Relaxed structures: CoPdP

In CoPdP, every Pd atom was replaced by Ni or Au. Each began in the structure of CoPdP, and the atoms and the lattice relaxed within its symmetry.

CoPdP (P4/nmm), relaxed in N12 (VASP):
{"group": "P4/nmm", "origin": 2, "cell": {"a": 3.515, "c": 5.829}, "sites": [["Co", "2a", 0.25, 0.75, 0], ["P", "2c", 0.25, 0.25, 0.2256], ["Pd", "2c", 0.25, 0.25, 0.6258]]}

CoPdP (P4/nmm), relaxed in WC (GPAW):
{"group": "P4/nmm", "origin": 2, "cell": {"a": 3.572, "c": 5.804}, "sites": [["Co", "2a", 0.25, 0.75, 0], ["P", "2c", 0.25, 0.25, 0.2227], ["Pd", "2c", 0.25, 0.25, 0.6216]]}

CoPdP (P4/nmm), relaxed in HISS+SOC (our DFT code):
{"group": "P4/nmm", "origin": 2, "cell": {"a": 3.543, "c": 5.727}, "sites": [["Co", "2a", 0.25, 0.75, 0], ["P", "2c", 0.25, 0.25, 0.2161], ["Pd", "2c", 0.25, 0.25, 0.6173]]}

CoPdP (P4/nmm), relaxed in LDA (SIESTA):
{"group": "P4/nmm", "origin": 2, "cell": {"a": 3.523, "c": 5.774}, "sites": [["Co", "2a", 0.25, 0.75, 0], ["P", "2c", 0.25, 0.25, 0.2236], ["Pd", "2c", 0.25, 0.25, 0.6237]]}

CoNiP (P4/nmm), relaxed in PBEsol (our DFT code):
{"group": "P4/nmm", "origin": 2, "cell": {"a": 3.43, "c": 5.516}, "sites": [["Co", "2a", 0.25, 0.75, 0], ["Ni", "2c", 0.25, 0.25, 0.6334], ["P", "2c", 0.25, 0.25, 0.2469]]}

CoNiP (P4/nmm), relaxed in N12 (VASP):
{"group": "P4/nmm", "origin": 2, "cell": {"a": 3.389, "c": 5.582}, "sites": [["Co", "2a", 0.25, 0.75, 0], ["Ni", "2c", 0.25, 0.25, 0.6318], ["P", "2c", 0.25, 0.25, 0.248]]}

CoNiP (P4/nmm), relaxed in r2SCAN+rVV10 (our DFT code):
{"group": "P4/nmm", "origin": 2, "cell": {"a": 3.438, "c": 5.512}, "sites": [["Co", "2a", 0.25, 0.75, 0], ["Ni", "2c", 0.25, 0.25, 0.632], ["P", "2c", 0.25, 0.25, 0.2458]]}

CoNiP (P4/nmm), relaxed in HSE06 (our DFT code):
{"group": "P4/nmm", "origin": 2, "cell": {"a": 3.426, "c": 5.508}, "sites": [["Co", "2a", 0.25, 0.75, 0], ["Ni", "2c", 0.25, 0.25, 0.6252], ["P", "2c", 0.25, 0.25, 0.2409]]}

CoNiP (P4/nmm), relaxed in LDA (SIESTA):
{"group": "P4/nmm", "origin": 2, "cell": {"a": 3.397, "c": 5.48}, "sites": [["Co", "2a", 0.25, 0.75, 0], ["Ni", "2c", 0.25, 0.25, 0.6375], ["P", "2c", 0.25, 0.25, 0.2494]]}

CoAuP (P4/nmm), unstable to distortion according to a learned potential, relaxed in N12 (VASP) (doubtful: it relaxed to a cell whose proportions differ from the given one's by over 8%):
{"group": "P4/nmm", "origin": 2, "cell": {"a": 3.726, "c": 5.732}, "sites": [["Au", "2c", 0.25, 0.25, 0.6337], ["Co", "2a", 0.25, 0.75, 0], ["P", "2c", 0.25, 0.25, 0.2123]]}

CoAuP (P4/nmm), unstable to distortion according to a learned potential, relaxed in WC (GPAW):
{"group": "P4/nmm", "origin": 2, "cell": {"a": 3.815, "c": 5.678}, "sites": [["Au", "2c", 0.25, 0.25, 0.6305], ["Co", "2a", 0.25, 0.75, 0], ["P", "2c", 0.25, 0.25, 0.2058]]}

CoAuP (P4/nmm), unstable to distortion according to a learned potential, relaxed in HISS+SOC (our DFT code):
{"group": "P4/nmm", "origin": 2, "cell": {"a": 3.903, "c": 5.352}, "sites": [["Au", "2c", 0.25, 0.25, 0.6296], ["Co", "2a", 0.25, 0.75, 0], ["P", "2c", 0.25, 0.25, 0.1864]]}

CoAuP (P4/nmm), unstable to distortion according to a learned potential, relaxed in LDA (SIESTA):
{"group": "P4/nmm", "origin": 2, "cell": {"a": 3.74, "c": 5.665}, "sites": [["Au", "2c", 0.25, 0.25, 0.633], ["Co", "2a", 0.25, 0.75, 0], ["P", "2c", 0.25, 0.25, 0.2091]]}
